Relaxed structures: K4Ta3BiO12

One point defect at a time was put into K4Ta3BiO12: O vacancy (next to 1 Bi and 1 Ta); K vacancy; Ta vacancy. The perfect cell has 40 atoms. Its lattice was held, and the atoms relaxed.

A neutral O vacancy (next to 1 Bi and 1 Ta) in K4Ta3BiO12 (Im-3m), 40-atom cell, relaxed in r2SCAN:
{"group": "P4mm", "cell": {"a": 8.057, "c": 8.057}, "sites": [["Bi", "1a", 0, 0, 0.9545], ["Bi", "1b", 0.5, 0.5, 0.4999], ["K", "4d", 0.2501, 0.2501, 0.2416], ["K", "4d", 0.2559, 0.2559, 0.7509], ["O", "1a", 0, 0, 0.244], ["O", "1b", 0.5, 0.5, 0.2453], ["O", "1b", 0.5, 0.5, 0.7571], ["O", "2c", 0, 0.5, 0.2604], ["O", "2c", 0, 0.5, 0.7525], ["O", "4e", 0, 0.2437, 0.5109], ["O", "4e", 0, 0.2623, 0.0112], ["O", "4f", 0.2427, 0.5, 0.5046], ["O", "4f", 0.2515, 0.5, 0.0011], ["Ta", "1a", 0, 0, 0.4675], ["Ta", "1b", 0.5, 0.5, 0.0012], ["Ta", "2c", 0, 0.5, 0.4965], ["Ta", "2c", 0, 0.5, 0.9939]]}

A neutral O vacancy (next to 1 Bi and 1 Ta) in K4Ta3BiO12 (Im-3m), 40-atom cell, relaxed in PBEsol:
{"group": "P4mm", "cell": {"a": 8.052, "c": 8.052}, "sites": [["Bi", "1a", 0, 0, 0.9535], ["Bi", "1b", 0.5, 0.5, 0.4996], ["K", "4d", 0.2497, 0.2497, 0.2408], ["K", "4d", 0.2563, 0.2563, 0.751], ["O", "1a", 0, 0, 0.2445], ["O", "1b", 0.5, 0.5, 0.2445], ["O", "1b", 0.5, 0.5, 0.7575], ["O", "2c", 0, 0.5, 0.2597], ["O", "2c", 0, 0.5, 0.7521], ["O", "4e", 0, 0.2439, 0.5113], ["O", "4e", 0, 0.2622, 0.0109], ["O", "4f", 0.2423, 0.5, 0.5047], ["O", "4f", 0.2513, 0.5, 0.0011], ["Ta", "1a", 0, 0, 0.4686], ["Ta", "1b", 0.5, 0.5, 0.0012], ["Ta", "2c", 0, 0.5, 0.4976], ["Ta", "2c", 0, 0.5, 0.995]]}

A neutral K vacancy in K4Ta3BiO12 (Im-3m), 40-atom cell, relaxed in r2SCAN:
{"group": "R-3m", "cell": {"a": 11.394, "c": 13.954}, "sites": [["Bi", "6c", 0, 0, 0.2523], ["K", "3a", 0, 0, 0], ["K", "9d", 0, 0.5, 0.5], ["K", "9e", 0, 0.5, 0], ["O", "18f", 0, 0.2494, 0], ["O", "18g", 0, 0.2527, 0.5], ["O", "18h", 0.0855, 0.171, 0.1647], ["O", "18h", 0.0873, 0.1745, 0.6663], ["Ta", "18h", 0.0018, 0.5009, 0.2491]]}

A neutral K vacancy in K4Ta3BiO12 (Im-3m), 40-atom cell, relaxed in PBEsol:
{"group": "R-3m", "cell": {"a": 11.387, "c": 13.947}, "sites": [["Bi", "6c", 0, 0, 0.2526], ["K", "3a", 0, 0, 0], ["K", "9d", 0, 0.5, 0.5], ["K", "9e", 0, 0.5, 0], ["O", "18f", 0, 0.2492, 0], ["O", "18g", 0, 0.2528, 0.5], ["O", "18h", 0.0855, 0.1711, 0.1645], ["O", "18h", 0.0876, 0.1752, 0.6664], ["Ta", "18h", 0.0014, 0.5007, 0.249]]}

A neutral Ta vacancy in K4Ta3BiO12 (Im-3m), 40-atom cell, spin-polarized, relaxed in r2SCAN:
{"group": "P4/mmm", "cell": {"a": 8.057, "c": 8.057}, "sites": [["Bi", "1a", 0, 0, 0], ["Bi", "1d", 0.5, 0.5, 0.5], ["K", "8r", 0.2418, 0.2418, 0.2582], ["O", "2g", 0, 0, 0.2479], ["O", "2h", 0.5, 0.5, 0.2429], ["O", "4i", 0, 0.5, 0.2491], ["O", "4l", 0, 0.2609, 0], ["O", "4m", 0, 0.265, 0.5], ["O", "4n", 0.2503, 0.5, 0], ["O", "4o", 0.2448, 0.5, 0.5], ["Ta", "1c", 0.5, 0.5, 0], ["Ta", "2e", 0, 0.5, 0.5], ["Ta", "2f", 0, 0.5, 0]]}

A neutral Ta vacancy in K4Ta3BiO12 (Im-3m), 40-atom cell, spin-polarized, relaxed in PBEsol:
{"group": "P4/mmm", "cell": {"a": 8.052, "c": 8.052}, "sites": [["Bi", "1a", 0, 0, 0], ["Bi", "1d", 0.5, 0.5, 0.5], ["K", "8r", 0.2411, 0.2411, 0.259], ["O", "2g", 0, 0, 0.2493], ["O", "2h", 0.5, 0.5, 0.2424], ["O", "4i", 0, 0.5, 0.2494], ["O", "4l", 0, 0.2613, 0], ["O", "4m", 0, 0.2641, 0.5], ["O", "4n", 0.2502, 0.5, 0], ["O", "4o", 0.2443, 0.5, 0.5], ["Ta", "1c", 0.5, 0.5, 0], ["Ta", "2e", 0, 0.5, 0.5], ["Ta", "2f", 0, 0.5, 0]]}
